Relaxed structures: AuInTe2

In AuInTe2, every In atom was replaced by Al, Sc or Ga. Each began in the structure of AuInTe2, and the atoms and the lattice relaxed within its symmetry.

AuInTe2 (I-42d), relaxed in AM05 (VASP):
{"group": "I-42d", "cell": {"a": 6.405, "c": 12.832}, "sites": [["Au", "4a", 0, 0, 0], ["In", "4b", 0, 0, 0.5], ["Te", "8d", 0.2339, 0.75, 0.125]]}

AuInTe2 (I-42d), relaxed in SOGGA (VASP):
{"group": "I-42d", "cell": {"a": 6.356, "c": 12.741}, "sites": [["Au", "4a", 0, 0, 0], ["In", "4b", 0, 0, 0.5], ["Te", "8d", 0.2335, 0.75, 0.125]]}

AuInTe2 (I-42d), relaxed in PBEsol+D3 (SIESTA):
{"group": "I-42d", "cell": {"a": 6.364, "c": 12.838}, "sites": [["Au", "4a", 0, 0, 0], ["In", "4b", 0, 0, 0.5], ["Te", "8d", 0.2379, 0.75, 0.125]]}

AuAlTe2 (I-42d), relaxed in AM05 (VASP):
{"group": "I-42d", "cell": {"a": 6.225, "c": 12.259}, "sites": [["Al", "4b", 0, 0, 0.5], ["Au", "4a", 0, 0, 0], ["Te", "8d", 0.2412, 0.75, 0.625]]}

AuAlTe2 (I-42d), relaxed in SOGGA (VASP):
{"group": "I-42d", "cell": {"a": 6.182, "c": 12.193}, "sites": [["Al", "4b", 0, 0, 0.5], ["Au", "4a", 0, 0, 0], ["Te", "8d", 0.242, 0.75, 0.625]]}

AuScTe2 (I-42d), unstable to distortion according to a learned potential, relaxed in r2SCAN (our DFT code):
{"group": "I-42d", "cell": {"a": 6.354, "c": 13.112}, "sites": [["Au", "4a", 0, 0, 0], ["Sc", "4b", 0, 0, 0.5], ["Te", "8d", 0.2443, 0.75, 0.125]]}

AuScTe2 (I-42d), unstable to distortion according to a learned potential, relaxed in PBEsol (our DFT code):
{"group": "I-42d", "cell": {"a": 6.268, "c": 13.063}, "sites": [["Au", "4a", 0, 0, 0], ["Sc", "4b", 0, 0, 0.5], ["Te", "8d", 0.2422, 0.75, 0.125]]}

AuScTe2 (I-42d), unstable to distortion according to a learned potential, relaxed in AM05 (VASP):
{"group": "I-42d", "cell": {"a": 6.304, "c": 13.034}, "sites": [["Au", "4a", 0, 0, 0], ["Sc", "4b", 0, 0, 0.5], ["Te", "8d", 0.2417, 0.75, 0.125]]}

AuScTe2 (I-42d), unstable to distortion according to a learned potential, relaxed in SOGGA (VASP):
{"group": "I-42d", "cell": {"a": 6.236, "c": 13.051}, "sites": [["Au", "4a", 0, 0, 0], ["Sc", "4b", 0, 0, 0.5], ["Te", "8d", 0.2402, 0.75, 0.125]]}

AuGaTe2 (I-42d), relaxed in SOGGA (VASP):
{"group": "I-42d", "cell": {"a": 6.175, "c": 12.198}, "sites": [["Au", "4a", 0, 0, 0], ["Ga", "4b", 0, 0, 0.5], ["Te", "8d", 0.2439, 0.75, 0.625]]}

AuGaTe2 (I-42d), relaxed in PBEsol+D3 (SIESTA):
{"group": "I-42d", "cell": {"a": 6.221, "c": 12.214}, "sites": [["Au", "4a", 0, 0, 0], ["Ga", "4b", 0, 0, 0.5], ["Te", "8d", 0.2404, 0.75, 0.625]]}

AuGaTe2 (I-42d), held on the lattice of AuInTe2, relaxed in r2SCAN (our DFT code):
{"group": "I-42d", "cell": {"a": 6.44, "c": 12.871}, "sites": [["Au", "4a", 0, 0, 0], ["Ga", "4b", 0, 0, 0.5], ["Te", "8d", 0.2415, 0.75, 0.625]]}

AuGaTe2 (I-42d), held on the lattice of AuInTe2, relaxed in PBEsol (our DFT code):
{"group": "I-42d", "cell": {"a": 6.386, "c": 12.797}, "sites": [["Au", "4a", 0, 0, 0], ["Ga", "4b", 0, 0, 0.5], ["Te", "8d", 0.2465, 0.75, 0.625]]}

AuGaTe2 (I-42d), held on the lattice of AuInTe2, relaxed in AM05 (VASP):
{"group": "I-42d", "cell": {"a": 6.405, "c": 12.833}, "sites": [["Au", "4a", 0, 0, 0], ["Ga", "4b", 0, 0, 0.5], ["Te", "8d", 0.2469, 0.75, 0.625]]}

AuGaTe2 (I-42d), held on the lattice of AuInTe2, relaxed in SOGGA (VASP):
{"group": "I-42d", "cell": {"a": 6.356, "c": 12.741}, "sites": [["Au", "4a", 0, 0, 0], ["Ga", "4b", 0, 0, 0.5], ["Te", "8d", 0.2471, 0.75, 0.625]]}

AuGaTe2 (I-42d), held on the lattice of AuInTe2, relaxed in HSE06 (our DFT code):
{"group": "I-42d", "cell": {"a": 6.424, "c": 12.877}, "sites": [["Au", "4a", 0, 0, 0], ["Ga", "4b", 0, 0, 0.5], ["Te", "8d", 0.2395, 0.75, 0.625]]}
